Relaxed structures: Hf3RhS6

Films of Hf3RhS6 with (11-20) faces were cut to different thicknesses. Each has the bulk's composition, and bare surfaces. Indices refer to the conventional cell of the ordered crystal (R-3). The in-plane lattice was held at the bulk's, and all atoms relaxed.

Hf3RhS6 (R-3), relaxed in PBEsol:
{"group": "R-3", "cell": {"a": 6.07, "c": 17.435}, "sites": [["Hf", "3b", 0, 0, 0.5], ["Hf", "6c", 0, 0, 0.1718], ["Rh", "3a", 0, 0, 0], ["S", "18f", 0.0025, 0.6629, 0.7458]]}

The (11-20) surface of Hf3RhS6 (R-3), 6.1 Å film, relaxed in r2SCAN:
20
Lattice="9.2434 0.0619 0 -0.9798 6.7882 0 0 0 18.112" pbc="T T F"
S 8.175 1.352 6.145
S 2.105 3.226 6.493
S 4.677 5.467 6.465
Rh 4.384 3.158 7.411
Hf 6.248 0.879 7.522
Hf -0.139 3.047 7.545
Hf 2.584 5.323 7.714
S 0.052 5.521 8.048
S 3.747 1.084 8.3
S 6.521 3.372 8.354
S 6.854 0.115 9.758
S 0.385 2.341 9.812
S 3.1 4.692 10.065
Hf 0.568 4.891 10.398
Hf 4.271 0.378 10.567
Hf 7.127 2.608 10.59
Rh 8.991 0.329 10.701
S 2.027 0.199 11.619
S 7.719 4.809 11.647
S 5.2 2.135 11.967

The (11-20) surface of Hf3RhS6 (R-3), 6.1 Å film, relaxed in PBEsol:
20
Lattice="9.1055 -0.0013 0 -1.011 6.7112 0 0 0 18.112" pbc="T T F"
S 7.997 1.329 6.107
S 2.067 3.158 6.516
S 4.586 5.333 6.506
Hf 6.128 0.836 7.536
Rh 4.274 3.134 7.479
Hf -0.166 3.032 7.561
Hf 2.471 5.273 7.736
S -0.033 5.484 8.062
S 3.646 1.069 8.311
S 6.393 3.309 8.373
S 6.76 0.045 9.739
S 0.401 2.286 9.801
S 3.069 4.583 10.05
Hf 0.565 4.794 10.376
Rh 8.879 0.22 10.633
Hf 4.213 0.323 10.551
Hf 7.025 2.517 10.576
S 1.98 0.197 11.596
S 7.556 4.732 11.606
S 5.156 2.025 12.005

The (11-20) surface of Hf3RhS6 (R-3), 9.1 Å film, relaxed in r2SCAN:
30
Lattice="9.2434 0.0619 0 -0.9798 6.7882 0 0 0 21.1473" pbc="T T F"
S 8.197 1.381 6.055
S 4.727 5.404 6.449
S 2.136 3.215 6.471
Hf 6.286 0.842 7.443
Hf -0.152 3.06 7.502
Rh 4.356 3.203 7.562
Hf 2.522 5.386 7.589
S 0.08 5.459 8.187
S 3.867 1.038 8.328
S 6.575 3.273 8.405
S 0.53 2.133 9.632
S 6.055 6.744 9.627
S 3.275 4.468 9.703
Rh 0 0 10.574
Hf 4.622 0.031 10.574
Hf 7.368 2.323 10.589
Hf 0.895 4.527 10.558
S 4.988 2.382 11.444
S 2.209 0.106 11.52
S 7.733 4.718 11.515
S 1.689 3.578 12.742
S 4.397 5.813 12.819
S 8.184 1.391 12.96
Hf 5.741 1.464 13.558
Rh 3.907 3.647 13.585
Hf 8.416 3.79 13.646
Hf 1.977 6.008 13.704
S 3.537 1.446 14.698
S 6.127 3.635 14.676
S 0.067 5.47 15.092

The (11-20) surface of Hf3RhS6 (R-3), 9.1 Å film, relaxed in PBEsol:
30
Lattice="9.1055 -0.0013 0 -1.011 6.7112 0 0 0 21.1473" pbc="T T F"
S 8.025 1.379 6.132
S 1.979 3.292 6.54
S 4.525 5.378 6.509
Hf 6.11 0.87 7.507
Hf -0.284 3.144 7.594
Rh 4.149 3.27 7.671
Hf 2.345 5.436 7.701
S 3.716 1.113 8.409
S 6.357 3.298 8.44
S -0.06 5.525 8.41
S 0.515 2.109 9.612
S 5.912 6.613 9.599
S 3.224 4.371 9.701
Hf 7.209 2.274 10.545
Rh 0 0 10.574
Hf 4.553 -0.001 10.574
Hf 0.885 4.436 10.602
S 4.871 2.339 11.446
S 2.183 0.097 11.549
S 7.579 4.601 11.535
S 8.154 1.185 12.737
S 1.737 3.412 12.707
S 4.378 5.597 12.738
Hf 5.75 1.274 13.446
Rh 3.945 3.44 13.476
Hf 8.378 3.565 13.553
Hf 1.984 5.84 13.641
S 3.57 1.331 14.638
S 6.116 3.418 14.607
S 0.069 5.331 15.015

The (11-20) surface of Hf3RhS6 (R-3), 12.1 Å film, relaxed in r2SCAN:
40
Lattice="9.2434 0.0619 0 -0.9798 6.7882 0 0 0 24.1826" pbc="T T F"
S 8.344 1.203 6.055
S 2.217 3.136 6.391
S 4.805 5.314 6.38
Hf 6.395 0.731 7.414
Hf -0.062 2.945 7.454
Rh 4.425 3.124 7.454
Hf 2.608 5.296 7.536
S 0.163 5.359 8.129
S 3.961 0.96 8.241
S 6.644 3.187 8.29
S 0.585 2.062 9.6
S 6.126 6.675 9.611
S 3.332 4.423 9.662
Hf 0.934 4.483 10.505
Hf 7.376 2.299 10.555
Hf 3.692 6.781 10.567
Rh -0.95 6.757 10.745
S 5.075 2.29 11.477
S 7.846 4.6 11.523
S 1.327 6.787 11.536
S 1.825 3.427 12.646
S 8.3 1.196 12.706
S 4.549 5.675 12.66
Rh 4.102 3.456 13.437
Hf 5.999 1.188 13.627
Hf 8.704 3.494 13.615
Hf 2.218 5.73 13.677
S -0.18 5.79 14.52
S 3.547 1.363 14.583
S 6.27 3.601 14.572
S 6.731 0.3 15.893
S 0.171 2.465 15.941
S 2.989 4.855 16.053
Hf 0.544 4.918 16.646
Rh 8.95 0.362 16.728
Hf 4.194 0.48 16.729
Hf 6.98 2.756 16.768
S 1.915 0.289 17.792
S 7.59 4.962 17.803
S 5.031 2.284 18.127

The (11-20) surface of Hf3RhS6 (R-3), 12.1 Å film, relaxed in PBEsol:
40
Lattice="9.1055 -0.0013 0 -1.011 6.7112 0 0 0 24.1826" pbc="T T F"
S 8.015 1.366 6.167
S 1.92 3.361 6.537
S 4.489 5.414 6.526
Hf 6.088 0.896 7.539
Hf -0.335 3.159 7.606
Rh 4.112 3.305 7.677
Hf 2.318 5.48 7.729
S 3.693 1.147 8.43
S 6.323 3.315 8.459
S -0.092 5.541 8.486
S 0.501 2.11 9.588
S 5.9 6.627 9.606
S 3.222 4.401 9.686
Hf 4.558 0.015 10.641
Hf 7.189 2.286 10.606
Hf 0.889 4.405 10.631
Rh -1.005 6.672 10.56
S 2.212 0.066 11.548
S 4.909 2.319 11.594
S 7.632 4.531 11.575
S 8.244 1.035 12.589
S 1.836 3.289 12.635
S 4.51 5.534 12.608
Hf 8.595 3.338 13.541
Hf 5.963 1.068 13.576
Rh 4.041 3.394 13.622
Hf 2.147 5.661 13.551
S -0.186 5.665 14.496
S 3.547 1.245 14.595
S 6.241 3.438 14.577
S 6.83 0.039 15.723
S 3.128 4.525 15.697
S 0.354 2.208 15.753
Rh 9.04 0.048 16.505
Hf 0.718 4.586 16.454
Hf 4.382 0.196 16.577
Hf 7.064 2.458 16.644
S 1.117 6.705 17.645
S 7.653 4.65 17.657
S 5.138 1.987 18.016
